Relaxed structures: HfZr2Ti2N5

One point defect at a time was put into HfZr2Ti2N5: Ti vacancy (site 1 of 2); Zr vacancy (site 2 of 2); Ti-on-Zr antisite (site 2 of 2). The perfect cell has 30 atoms. Its lattice was held, and the atoms relaxed.

A neutral Ti vacancy (site 1 of 2) in HfZr2Ti2N5 (Cm), 30-atom cell, relaxed in r2SCAN:
29
Lattice="-5.2247 -4.7298 0.0039 -5.2247 4.7298 0.0039 3.8048 0 -6.7095" pbc="T T T"
N -2.87 -3.161 -5.988
N -2.878 0 -5.96
N -2.87 3.161 -5.988
Hf -4.263 -1.551 -5.224
Hf 1.006 0 -5.241
Hf -4.263 1.551 -5.224
N -0.477 -1.573 -4.659
N -5.739 0 -4.738
N -0.477 1.573 -4.659
Ti -1.76 -3.201 -3.965
Ti -1.826 0 -3.971
Ti -1.76 3.201 -3.965
N -3.229 -1.695 -3.421
N -3.229 1.695 -3.421
N -8.531 0 -3.35
Ti -4.854 -3.09 -2.685
Ti -4.854 3.09 -2.685
N -0.928 0 -2.108
N -6.184 -1.651 -2.043
N -6.184 1.651 -2.043
Zr -7.543 0 -1.465
Zr -2.485 -1.525 -1.448
Zr -2.485 1.525 -1.448
N -3.795 -3.159 -0.688
N -3.795 3.159 -0.688
N -3.791 0 -0.545
Zr -0.023 0 -0.099
Zr -5.242 -1.568 -0.029
Zr -5.242 1.568 -0.029

A neutral Ti vacancy (site 1 of 2) in HfZr2Ti2N5 (Cm), 30-atom cell, relaxed in PBEsol:
29
Lattice="-5.1856 -4.6959 0.0045 -5.1856 4.6959 0.0045 3.7771 0 -6.6605" pbc="T T T"
N -2.844 -3.137 -5.937
N -2.849 0 -5.915
N -2.844 3.137 -5.937
Hf -4.24 -1.542 -5.198
Hf 0.983 0 -5.208
Hf -4.24 1.542 -5.198
N -5.703 0 -4.687
N -0.488 -1.562 -4.612
N -0.488 1.562 -4.612
Ti -1.761 -3.179 -3.945
Ti -1.833 0 -3.945
Ti -1.761 3.179 -3.945
N -3.214 -1.676 -3.388
N -3.214 1.676 -3.388
N -8.465 0 -3.321
Ti -4.794 -3.075 -2.662
Ti -4.794 3.075 -2.662
N -0.91 0 -2.103
N -6.124 -1.632 -2.043
N -6.124 1.632 -2.043
Zr -2.447 -1.516 -1.426
Zr -7.484 0 -1.438
Zr -2.447 1.516 -1.426
N -3.766 -3.137 -0.689
N -3.766 3.137 -0.689
N -3.764 0 -0.553
Zr -0.027 0 -0.09
Zr -5.201 -1.558 -0.029
Zr -5.201 1.558 -0.029

A neutral Zr vacancy (site 2 of 2) in HfZr2Ti2N5 (Cm), 30-atom cell, relaxed in r2SCAN:
29
Lattice="-5.2247 -4.7298 0.0039 -5.2247 4.7298 0.0039 3.8048 0 -6.7095" pbc="T T T"
N -2.871 0.003 -5.981
N -2.871 3.151 -5.981
N -2.855 -3.153 -5.853
Hf -4.273 1.577 -5.39
Hf -4.265 -1.592 -5.292
Hf 0.959 0.015 -5.296
N -0.486 -1.595 -4.649
N -5.71 0.018 -4.645
N -0.504 1.577 -4.644
Ti -1.739 -3.153 -3.958
Ti -1.881 0.115 -3.896
Ti -1.881 3.038 -3.896
N -3.322 -1.559 -3.378
N -3.313 1.577 -3.413
N -3.322 4.712 -3.378
Ti -4.666 0.128 -2.69
Ti -4.666 3.025 -2.69
Ti -4.904 -3.153 -2.637
N -6.093 -1.536 -2.111
N -0.868 -0.04 -2.115
N -6.136 1.577 -2.062
Zr -2.404 -1.486 -1.439
Zr -7.629 -0.09 -1.436
N -3.799 -3.153 -0.712
N -3.846 -0.057 -0.654
N -3.846 3.21 -0.654
Zr -5.325 -1.637 -0.05
Zr -0.1 0.061 -0.054
Zr -5.17 1.577 -0.092

A neutral Zr vacancy (site 2 of 2) in HfZr2Ti2N5 (Cm), 30-atom cell, relaxed in PBEsol:
29
Lattice="-5.1856 -4.6959 0.0045 -5.1856 4.6959 0.0045 3.7771 0 -6.6605" pbc="T T T"
N -2.842 0.002 -5.929
N -2.842 3.129 -5.929
N -2.833 -3.131 -5.819
Hf -4.244 -1.58 -5.268
Hf 0.942 0.014 -5.272
Hf -4.252 1.565 -5.342
N -0.496 -1.577 -4.602
N -5.681 0.012 -4.598
N -0.51 1.565 -4.598
Ti -1.758 -3.131 -3.931
Ti -1.874 0.099 -3.883
Ti -1.874 3.032 -3.883
N -3.299 -1.55 -3.351
N 1.887 -0.015 -3.356
N -3.283 1.565 -3.37
Ti -4.628 0.111 -2.667
Ti -4.628 3.02 -2.667
Ti -4.841 -3.131 -2.619
N -6.043 -1.535 -2.098
N -0.858 -0.031 -2.103
N -6.075 1.565 -2.057
Zr -2.37 -1.488 -1.417
Zr -7.556 -0.077 -1.412
N -3.773 -3.131 -0.718
N -3.811 -0.047 -0.663
N -3.811 3.178 -0.663
Zr -5.142 1.565 -0.075
Zr -5.275 -1.622 -0.043
Zr -0.089 0.056 -0.047

A neutral Ti-on-Zr antisite (site 2 of 2) in HfZr2Ti2N5 (Cm), 30-atom cell, relaxed in r2SCAN:
30
Lattice="-5.2247 -4.7298 0.0039 -5.2247 4.7298 0.0039 3.8048 0 -6.7095" pbc="T T T"
N -2.884 -3.153 -6.006
N -2.871 0.002 -5.969
N -2.871 3.151 -5.969
Hf -4.256 -1.584 -5.283
Hf 0.968 0.007 -5.287
Hf -4.257 1.577 -5.27
N -0.487 -1.564 -4.648
N -5.712 -0.012 -4.644
N -0.485 1.577 -4.649
Ti -1.792 -3.153 -3.985
Ti -1.83 0.036 -3.965
Ti -1.83 3.117 -3.965
N -3.332 -1.581 -3.374
N 1.893 0.004 -3.377
N -3.311 1.577 -3.324
Ti -4.872 -3.153 -2.668
Ti -4.79 0.041 -2.686
Ti -4.79 3.112 -2.686
N -6.155 -1.614 -2.067
N -0.93 0.037 -2.071
N -6.135 1.577 -2.074
Ti -2.403 1.577 -1.46
Zr -2.38 -1.549 -1.436
Zr -7.605 -0.028 -1.433
N -3.786 -3.153 -0.688
N -3.766 0.029 -0.706
N -3.766 3.124 -0.706
Zr -5.25 -1.589 -0.02
Zr -0.025 0.013 -0.024
Zr -5.216 1.577 -0.033

A neutral Ti-on-Zr antisite (site 2 of 2) in HfZr2Ti2N5 (Cm), 30-atom cell, relaxed in PBEsol:
30
Lattice="-5.1856 -4.6959 0.0045 -5.1856 4.6959 0.0045 3.7771 0 -6.6605" pbc="T T T"
N -2.858 -3.131 -5.966
N -2.843 0.002 -5.919
N -2.843 3.129 -5.919
Hf -4.237 -1.572 -5.259
Hf 0.949 0.006 -5.263
Hf -4.237 1.565 -5.239
N -0.496 -1.554 -4.597
N -5.682 -0.011 -4.592
N -0.494 1.565 -4.598
Ti -1.808 -3.131 -3.963
Ti -1.835 0.027 -3.944
Ti -1.835 3.103 -3.944
N -3.307 -1.568 -3.345
N 1.879 0.003 -3.349
N -3.284 1.565 -3.291
Ti -4.735 0.028 -2.663
Ti -4.735 3.102 -2.663
Ti -4.806 -3.131 -2.65
N -6.104 -1.606 -2.06
N -0.918 0.041 -2.065
N -6.076 1.565 -2.074
Zr -2.35 -1.541 -1.412
Zr -7.536 -0.024 -1.407
Ti -2.373 1.565 -1.433
N -3.76 -3.131 -0.693
N -3.738 0.033 -0.712
N -3.738 3.098 -0.712
Zr -5.206 -1.575 -0.015
Zr -0.02 0.01 -0.02
Zr -5.18 1.565 -0.023
